Crystal record: SnTaGe2 (P-4m2)

This crystal was derived from SnSiGe2 (P-4m2; itself made from SiGe by substitution) by replacing Si by Pb, then replacing Pb by Ta.

We optimised the atoms and lattice with plane-wave PBEsol in VASP, keeping the symmetry. For comparison we relaxed it with the machine-learned potential MACE-MPA-0.

Computing times, on virtual CPUs of a shared server
Method | k-points | One run
PBEsol (VASP) | 8×8×6 | 77 s on 1 CPU
SCAN (VASP) | 8×8×6 | 2.6 min on 1 CPU
MACE-MPA-0 | n/a | under 1 s on 1 CPU
One run is the wall time to compute the 4-atom cell from scratch, at fixed geometry with those k-points, plus any analysis of its bands, orbitals and charges, which differs between methods.

The density of states is a broadened average over interpolated bands, and can be 20% or more from the value at the Fermi level itself. The Fermi velocity is from interpolated bands, which at times puts it 10 to 20% too low.

The crystal is tetragonal (P-4m2). Its primitive cell in JSON:
{"lattice_angstrom": [[0.0, 4.2335, 0.0], [0.0, 0.0, 4.2335], [5.9994, 0.0, 0.0]], "species": ["Ta", "Ge", "Ge", "Sn"], "fractional": [[0.0, 0.0, 0.0], [0.5, 0.0, 0.2261], [0.0, 0.5, 0.7739], [0.5, 0.5, 0.5]]}

At 0 K, local-orbital PBE in the program CP2K finds no imaginary vibration at the zone centre, though MACE-MPA-0 finds it unstable, with imaginary vibration in a supercell of 32 atoms (down to 42i cm⁻¹). In PBEsol it is unstable against its elements.

Property | PBEsol | MACE-MPA-0
Formation energy (eV/atom) | 0.640 | 0.599
Volume per atom (Å³) | 26.88 | 26.87
Bulk modulus (GPa) | n/a | 56
Density of states at E_F (states/eV per atom) | 0.71 | n/a
Shear modulus (GPa) | n/a | 4
Debye temperature from elasticity (K) | n/a | 86
Highest phonon at Γ (cm⁻¹) | n/a | 175
Mean Fermi velocity (10⁵ m/s) | 4.2 | n/a

It has no band gap in PBEsol, and the states at the Fermi level are mainly Ta d. Local-orbital PBE in the program CP2K disagrees on the highest TO phonon at Γ, giving 245 cm⁻¹.